Relaxed structures: Nb2CrMn

A uniaxial stress strained Nb2CrMn along [001]. Positive strain is tensile. The atoms and the rest of the lattice relaxed, so that the only stress is the imposed one.

Nb2CrMn (Fm-3m), relaxed in HISS (our DFT code):
{"group": "Fm-3m", "cell": {"a": 6.116}, "sites": [["Cr", "4a", 0, 0, 0], ["Mn", "4b", 0, 0, 0.5], ["Nb", "8c", 0.25, 0.25, 0.25]]}

Nb2CrMn (Fm-3m), -2% uniaxial strain along [001], relaxed in r2SCAN (our DFT code):
{"group": "I4/mmm", "cell": {"a": 4.359, "c": 6.012}, "sites": [["Cr", "2a", 0, 0, 0], ["Mn", "2b", 0, 0, 0.5], ["Nb", "4d", 0, 0.5, 0.25]]}

Nb2CrMn (Fm-3m), -2% uniaxial strain along [001], relaxed in PBEsol (our DFT code):
{"group": "I4/mmm", "cell": {"a": 4.327, "c": 5.967}, "sites": [["Cr", "2a", 0, 0, 0], ["Mn", "2b", 0, 0, 0.5], ["Nb", "4d", 0, 0.5, 0.25]]}

Nb2CrMn (Fm-3m), -2% uniaxial strain along [001], relaxed in LDA (Quantum ESPRESSO):
{"group": "I4/mmm", "cell": {"a": 4.292, "c": 5.919}, "sites": [["Cr", "2a", 0, 0, 0], ["Mn", "2b", 0, 0, 0.5], ["Nb", "4d", 0, 0.5, 0.25]]}

Nb2CrMn (Fm-3m), -2% uniaxial strain along [001], relaxed in SCAN+rVV10 (VASP):
{"group": "I4/mmm", "cell": {"a": 4.342, "c": 5.988}, "sites": [["Cr", "2a", 0, 0, 0], ["Mn", "2b", 0, 0, 0.5], ["Nb", "4d", 0, 0.5, 0.25]]}

Nb2CrMn (Fm-3m), -2% uniaxial strain along [001], relaxed in HISS (our DFT code):
{"group": "I4/mmm", "cell": {"a": 4.342, "c": 5.994}, "sites": [["Cr", "2a", 0, 0, 0], ["Mn", "2b", 0, 0, 0.5], ["Nb", "4d", 0, 0.5, 0.25]]}

Nb2CrMn (Fm-3m), -2% uniaxial strain along [001], relaxed in HSE06 (our DFT code):
{"group": "I4/mmm", "cell": {"a": 4.34, "c": 5.989}, "sites": [["Cr", "2a", 0, 0, 0], ["Mn", "2b", 0, 0, 0.5], ["Nb", "4d", 0, 0.5, 0.25]]}

Nb2CrMn (Fm-3m), -1% uniaxial strain along [001], relaxed in r2SCAN (our DFT code):
{"group": "I4/mmm", "cell": {"a": 4.348, "c": 6.073}, "sites": [["Cr", "2a", 0, 0, 0], ["Mn", "2b", 0, 0, 0.5], ["Nb", "4d", 0, 0.5, 0.25]]}

Nb2CrMn (Fm-3m), -1% uniaxial strain along [001], relaxed in PBEsol (our DFT code):
{"group": "I4/mmm", "cell": {"a": 4.316, "c": 6.028}, "sites": [["Cr", "2a", 0, 0, 0], ["Mn", "2b", 0, 0, 0.5], ["Nb", "4d", 0, 0.5, 0.25]]}

Nb2CrMn (Fm-3m), -1% uniaxial strain along [001], relaxed in LDA (Quantum ESPRESSO):
{"group": "I4/mmm", "cell": {"a": 4.281, "c": 5.979}, "sites": [["Cr", "2a", 0, 0, 0], ["Mn", "2b", 0, 0, 0.5], ["Nb", "4d", 0, 0.5, 0.25]]}

Nb2CrMn (Fm-3m), -1% uniaxial strain along [001], relaxed in SCAN+rVV10 (VASP):
{"group": "I4/mmm", "cell": {"a": 4.331, "c": 6.049}, "sites": [["Cr", "2a", 0, 0, 0], ["Mn", "2b", 0, 0, 0.5], ["Nb", "4d", 0, 0.5, 0.25]]}

Nb2CrMn (Fm-3m), -1% uniaxial strain along [001], relaxed in HISS (our DFT code):
{"group": "I4/mmm", "cell": {"a": 4.333, "c": 6.055}, "sites": [["Cr", "2a", 0, 0, 0], ["Mn", "2b", 0, 0, 0.5], ["Nb", "4d", 0, 0.5, 0.25]]}

Nb2CrMn (Fm-3m), -1% uniaxial strain along [001], relaxed in HSE06 (our DFT code):
{"group": "I4/mmm", "cell": {"a": 4.331, "c": 6.051}, "sites": [["Cr", "2a", 0, 0, 0], ["Mn", "2b", 0, 0, 0.5], ["Nb", "4d", 0, 0.5, 0.25]]}

Nb2CrMn (Fm-3m), +1% uniaxial strain along [001], relaxed in r2SCAN (our DFT code):
{"group": "I4/mmm", "cell": {"a": 4.328, "c": 6.196}, "sites": [["Cr", "2a", 0, 0, 0], ["Mn", "2b", 0, 0, 0.5], ["Nb", "4d", 0, 0.5, 0.25]]}

Nb2CrMn (Fm-3m), +1% uniaxial strain along [001], relaxed in PBEsol (our DFT code):
{"group": "I4/mmm", "cell": {"a": 4.295, "c": 6.15}, "sites": [["Cr", "2a", 0, 0, 0], ["Mn", "2b", 0, 0, 0.5], ["Nb", "4d", 0, 0.5, 0.25]]}

Nb2CrMn (Fm-3m), +1% uniaxial strain along [001], relaxed in LDA (Quantum ESPRESSO):
{"group": "I4/mmm", "cell": {"a": 4.26, "c": 6.1}, "sites": [["Cr", "2a", 0, 0, 0], ["Mn", "2b", 0, 0, 0.5], ["Nb", "4d", 0, 0.5, 0.25]]}

Nb2CrMn (Fm-3m), +1% uniaxial strain along [001], relaxed in SCAN+rVV10 (VASP):
{"group": "I4/mmm", "cell": {"a": 4.311, "c": 6.172}, "sites": [["Cr", "2a", 0, 0, 0], ["Mn", "2b", 0, 0, 0.5], ["Nb", "4d", 0, 0.5, 0.25]]}

Nb2CrMn (Fm-3m), +1% uniaxial strain along [001], relaxed in HISS (our DFT code):
{"group": "I4/mmm", "cell": {"a": 4.316, "c": 6.177}, "sites": [["Cr", "2a", 0, 0, 0], ["Mn", "2b", 0, 0, 0.5], ["Nb", "4d", 0, 0.5, 0.25]]}

Nb2CrMn (Fm-3m), +1% uniaxial strain along [001], relaxed in HSE06 (our DFT code):
{"group": "I4/mmm", "cell": {"a": 4.312, "c": 6.173}, "sites": [["Cr", "2a", 0, 0, 0], ["Mn", "2b", 0, 0, 0.5], ["Nb", "4d", 0, 0.5, 0.25]]}

Nb2CrMn (Fm-3m), +2% uniaxial strain along [001], relaxed in r2SCAN (our DFT code):
{"group": "I4/mmm", "cell": {"a": 4.318, "c": 6.257}, "sites": [["Cr", "2a", 0, 0, 0], ["Mn", "2b", 0, 0, 0.5], ["Nb", "4d", 0, 0.5, 0.25]]}

Nb2CrMn (Fm-3m), +2% uniaxial strain along [001], relaxed in PBEsol (our DFT code):
{"group": "I4/mmm", "cell": {"a": 4.285, "c": 6.211}, "sites": [["Cr", "2a", 0, 0, 0], ["Mn", "2b", 0, 0, 0.5], ["Nb", "4d", 0, 0.5, 0.25]]}

Nb2CrMn (Fm-3m), +2% uniaxial strain along [001], relaxed in LDA (Quantum ESPRESSO):
{"group": "I4/mmm", "cell": {"a": 4.25, "c": 6.16}, "sites": [["Cr", "2a", 0, 0, 0], ["Mn", "2b", 0, 0, 0.5], ["Nb", "4d", 0, 0.5, 0.25]]}

Nb2CrMn (Fm-3m), +2% uniaxial strain along [001], relaxed in SCAN+rVV10 (VASP):
{"group": "I4/mmm", "cell": {"a": 4.302, "c": 6.233}, "sites": [["Cr", "2a", 0, 0, 0], ["Mn", "2b", 0, 0, 0.5], ["Nb", "4d", 0, 0.5, 0.25]]}

Nb2CrMn (Fm-3m), +2% uniaxial strain along [001], relaxed in HISS (our DFT code):
{"group": "I4/mmm", "cell": {"a": 4.308, "c": 6.238}, "sites": [["Cr", "2a", 0, 0, 0], ["Mn", "2b", 0, 0, 0.5], ["Nb", "4d", 0, 0.5, 0.25]]}

Nb2CrMn (Fm-3m), +2% uniaxial strain along [001], relaxed in HSE06 (our DFT code):
{"group": "I4/mmm", "cell": {"a": 4.303, "c": 6.234}, "sites": [["Cr", "2a", 0, 0, 0], ["Mn", "2b", 0, 0, 0.5], ["Nb", "4d", 0, 0.5, 0.25]]}

Nb2CrMn (Fm-3m), +2% uniaxial strain along [001], other dimensions held, relaxed in r2SCAN (our DFT code):
{"group": "I4/mmm", "cell": {"a": 4.338, "c": 6.257}, "sites": [["Cr", "2a", 0, 0, 0], ["Mn", "2b", 0, 0, 0.5], ["Nb", "4d", 0, 0.5, 0.25]]}

Nb2CrMn (Fm-3m), +2% uniaxial strain along [001], other dimensions held, relaxed in PBEsol (our DFT code):
{"group": "I4/mmm", "cell": {"a": 4.305, "c": 6.211}, "sites": [["Cr", "2a", 0, 0, 0], ["Mn", "2b", 0, 0, 0.5], ["Nb", "4d", 0, 0.5, 0.25]]}

Nb2CrMn (Fm-3m), +2% uniaxial strain along [001], other dimensions held, relaxed in LDA (Quantum ESPRESSO):
{"group": "I4/mmm", "cell": {"a": 4.27, "c": 6.16}, "sites": [["Cr", "2a", 0, 0, 0], ["Mn", "2b", 0, 0, 0.5], ["Nb", "4d", 0, 0.5, 0.25]]}

Nb2CrMn (Fm-3m), +2% uniaxial strain along [001], other dimensions held, relaxed in SCAN+rVV10 (VASP):
{"group": "I4/mmm", "cell": {"a": 4.321, "c": 6.233}, "sites": [["Cr", "2a", 0, 0, 0], ["Mn", "2b", 0, 0, 0.5], ["Nb", "4d", 0, 0.5, 0.25]]}

Nb2CrMn (Fm-3m), +2% uniaxial strain along [001], other dimensions held, relaxed in HISS (our DFT code):
{"group": "I4/mmm", "cell": {"a": 4.325, "c": 6.238}, "sites": [["Cr", "2a", 0, 0, 0], ["Mn", "2b", 0, 0, 0.5], ["Nb", "4d", 0, 0.5, 0.25]]}

Nb2CrMn (Fm-3m), +2% uniaxial strain along [001], other dimensions held, relaxed in HSE06 (our DFT code):
{"group": "I4/mmm", "cell": {"a": 4.322, "c": 6.234}, "sites": [["Cr", "2a", 0, 0, 0], ["Mn", "2b", 0, 0, 0.5], ["Nb", "4d", 0, 0.5, 0.25]]}
